Relaxed structures: K2NiF4

In K2NiF4, every F atom was replaced by H, Cl or Br. Each began in the structure of K2NiF4, and the atoms and the lattice relaxed within its symmetry.

K2NiF4 (I4/mmm), spin-polarized, not the ground state, relaxed in r2SCAN (our DFT code):
{"group": "I4/mmm", "cell": {"a": 4.005, "c": 13.023}, "sites": [["F", "4c", 0, 0.5, 0], ["F", "4e", 0, 0, 0.1537], ["K", "4e", 0, 0, 0.355], ["Ni", "2a", 0, 0, 0]]}

K2NiF4 (I4/mmm), spin-polarized, not the ground state, relaxed in LDA (our DFT code):
{"group": "I4/mmm", "cell": {"a": 3.906, "c": 12.663}, "sites": [["F", "4c", 0, 0.5, 0], ["F", "4e", 0, 0, 0.1553], ["K", "4e", 0, 0, 0.3552], ["Ni", "2a", 0, 0, 0]]}

K2NiF4 (I4/mmm), spin-polarized, not the ground state, relaxed in AM05 (SIESTA):
{"group": "I4/mmm", "cell": {"a": 4.043, "c": 13.106}, "sites": [["F", "4c", 0, 0.5, 0], ["F", "4e", 0, 0, 0.1527], ["K", "4e", 0, 0, 0.3559], ["Ni", "2a", 0, 0, 0]]}

K2NiH4 (I4/mmm), unstable to distortion according to a learned potential, relaxed in PBEsol (VASP):
{"group": "I4/mmm", "cell": {"a": 3.725, "c": 12.645}, "sites": [["H", "4c", 0, 0.5, 0], ["H", "4e", 0, 0, 0.1248], ["K", "4e", 0, 0, 0.3592], ["Ni", "2a", 0, 0, 0]]}

K2NiH4 (I4/mmm), unstable to distortion according to a learned potential, relaxed in LDA (our DFT code):
{"group": "I4/mmm", "cell": {"a": 3.661, "c": 12.291}, "sites": [["H", "4c", 0, 0.5, 0], ["H", "4e", 0, 0, 0.1271], ["K", "4e", 0, 0, 0.3567], ["Ni", "2a", 0, 0, 0]]}

K2NiH4 (I4/mmm), unstable to distortion according to a learned potential, relaxed in AM05 (SIESTA):
{"group": "I4/mmm", "cell": {"a": 3.75, "c": 12.873}, "sites": [["H", "4c", 0, 0.5, 0], ["H", "4e", 0, 0, 0.1227], ["K", "4e", 0, 0, 0.3618], ["Ni", "2a", 0, 0, 0]]}

K2NiCl4 (I4/mmm), spin-polarized, relaxed in LDA (our DFT code) (doubtful):
{"group": "I4/mmm", "cell": {"a": 4.627, "c": 14.65}, "sites": [["Cl", "4c", 0, 0.5, 0], ["Cl", "4e", 0, 0, 0.1546], ["K", "4e", 0, 0, 0.3602], ["Ni", "2a", 0, 0, 0]]}

K2NiCl4 (I4/mmm), spin-polarized, relaxed in AM05 (SIESTA) (doubtful):
{"group": "I4/mmm", "cell": {"a": 4.782, "c": 15.3}, "sites": [["Cl", "4c", 0, 0.5, 0], ["Cl", "4e", 0, 0, 0.1512], ["K", "4e", 0, 0, 0.3622], ["Ni", "2a", 0, 0, 0]]}

K2NiBr4 (I4/mmm), spin-polarized, relaxed in PBEsol (VASP) (doubtful):
{"group": "I4/mmm", "cell": {"a": 5.021, "c": 15.815}, "sites": [["Br", "4c", 0, 0.5, 0], ["Br", "4e", 0, 0, 0.1539], ["K", "4e", 0, 0, 0.362], ["Ni", "2a", 0, 0, 0]]}

K2NiBr4 (I4/mmm), spin-polarized, relaxed in LDA (our DFT code) (doubtful):
{"group": "I4/mmm", "cell": {"a": 4.92, "c": 15.379}, "sites": [["Br", "4c", 0, 0.5, 0], ["Br", "4e", 0, 0, 0.1561], ["K", "4e", 0, 0, 0.3616], ["Ni", "2a", 0, 0, 0]]}

K2NiBr4 (I4/mmm), spin-polarized, relaxed in AM05 (SIESTA) (doubtful):
{"group": "I4/mmm", "cell": {"a": 5.081, "c": 16.082}, "sites": [["Br", "4c", 0, 0.5, 0], ["Br", "4e", 0, 0, 0.1526], ["K", "4e", 0, 0, 0.3638], ["Ni", "2a", 0, 0, 0]]}
